Ni4HfSi3 (Cmm2)

This crystal was built from Ni4GeSi3 (Cmm2; itself made from NiSi by substitution) by replacing Ge by Hf.

Our DFT code relaxed the cell in PBEsol, with our DFT code's soft PAW datasets, plane waves to 420 eV, Gaussian smearing of 0.1 eV. A copy was also relaxed with the hybrid HSE06 (our DFT code) and OFR2 (VASP).

Computing times, on virtual CPUs of a shared AMD EPYC server
Method | k-points | One run
PBEsol (our DFT code) | 9×9×8 | 79 s on 1 CPU
OFR2 (VASP) | 9×9×8 | not given
r2SCAN (our DFT code) | 9×9×8 | 94 s on 1 CPU
HSE06 (our DFT code) | 7×7×7 | 70 s on 6 CPUs
One run is the wall time to compute the 8-atom cell from scratch, at fixed geometry with those k-points, plus any analysis of its bands, orbitals and charges, which differs between methods.

The cell's proportions changed by 45% as it relaxed. The properties listed below are for a state with no moment on Ni. HSE06 tends to make a metal's bands too wide and its moments too large, so a GGA is often nearer to measurement. OFR2 is an orbital-free form of r2SCAN, made for metals, which takes the density's Laplacian in place of the kinetic energy density. The density of states is a broadened average over interpolated bands, and can be 20% or more from the value at the Fermi level itself.

The crystal is orthorhombic (Cmm2). Its primitive cell in JSON:
{"lattice_angstrom": [[3.5499, -2.5741, 0.0], [3.5499, 2.5741, 0.0], [0.0, 0.0, 5.5733]], "species": ["Si", "Si", "Si", "Ni", "Ni", "Ni", "Ni", "Hf"], "fractional": [[0.5, 0.0, 0.1993], [0.5, 0.5, 0.7633], [0.0, 0.5, 0.1993], [0.0, 0.0, 0.3719], [0.5, 0.0, 0.6169], [0.5, 0.5, 0.3451], [0.0, 0.5, 0.6169], [0.0, 0.0, 0.8871]]}

At 0 K, PBEsol finds no imaginary vibration at the zone centre, though r2SCAN in our DFT code finds almost no stiffness against one strain.

Property | PBEsol | HSE06 | OFR2
Formation energy (eV/atom) | −0.463 | −0.395 | −0.388
Volume per atom (Å³) | 12.73 | 13.06 | 12.88
Bulk modulus (GPa) | 142 | n/a | n/a
Density of states at E_F (states/eV per atom) | 0.39 | 0.28 | 0.45

It has no band gap in PBEsol. It has none in HSE06 either. The tight-binding model GFN1-xTB has no result, as it relaxes the crystal to another structure. The machine-learned potential MACE-MPA-0 has no result, as it relaxes the crystal to another structure.